Hexagonal NbW2MoSe8 from first principles

The starting structure is that of WSe2 (P6_3/mmc), with 1/4 of the W replaced by Nb and 1/4 of the W replaced by Mo in one ordered arrangement.

How was it computed?
PBE+D3(BJ): plane-wave DFT (VASP), gave the structure

Computing times, on virtual CPUs of a shared server
Method | k-points | One run
PBE+D3(BJ) (VASP) | 12×12×1 | not given
r2SCAN (GPAW) | 12×12×1 | 8.2 min on 8 CPUs
One run is the wall time to compute the 12-atom cell from scratch, at fixed geometry with those k-points, plus any analysis of its bands, orbitals and charges, which differs between methods.

The density of states is a broadened average over interpolated bands, and can be 20% or more from the value at the Fermi level itself.

What does the calculation predict?
Method | Formation energy (eV/atom) | Volume per atom (Å³) | Density of states within 0.4 eV of E_F (states/eV per atom)
PBE+D3(BJ) | −0.651 | 20.12 | 0.22

It has no band gap in PBE+D3(BJ), and the states at the Fermi level are mainly Nb d and Se p.

Where are the atoms?
The crystal is hexagonal (P-6m2). Its primitive cell in POSCAR format:
NbW2MoSe8
1.0
-1.657 2.8699 0
-1.657 -2.8699 0
0 0 25.3825
Se Nb Mo W
8 1 1 2
Direct
0 0 0.3161
0.6667 0.3333 0.0678
0 0 0.1843
0.6667 0.3333 0.9322
0 0 0.8157
0.6667 0.3333 0.5655
0 0 0.6839
0.6667 0.3333 0.4345
0 0 0
0 0 0.5
0.6667 0.3333 0.2502
0.6667 0.3333 0.7498